Relaxed structures: IrO2

One point defect at a time was put into IrO2: Ir vacancy; O interstitial. The perfect cell has 24 atoms. Its lattice was held, and the atoms relaxed.

A neutral O interstitial in IrO2 (P42/mnm), 24-atom cell, relaxed in PBEsol (VASP):
25
Lattice="-4.4848 4.4848 0 -4.4848 -4.4848 0 4.4848 0 6.3293" pbc="T T T"
O -3.145 -3.128 0.028
Ir -0.013 -0.04 0.039
O -5.856 -1.457 0.051
O -1.45 -1.389 0.056
O -2.663 0.936 0.181
Ir -2.293 -2.3 1.611
O -3.691 -0.903 1.594
O -5.372 0.827 1.594
Ir -2.199 2.169 1.641
O -3.605 3.543 1.587
O -0.81 0.798 1.671
O -3.133 -3.198 3.181
O -1.418 -1.51 3.209
Ir -0.04 -0.113 3.202
Ir -4.513 -0.011 3.183
O -3.128 1.361 3.181
O -1.401 3.086 3.236
O -3.58 -0.759 4.743
O -1.233 0.456 4.733
O -0.843 -3.615 4.777
Ir -2.305 -2.329 4.801
O 0.846 -0.897 4.771
Ir -2.262 2.184 4.788
O 0.307 1.802 5.449
Ir -0.014 0.004 6.316
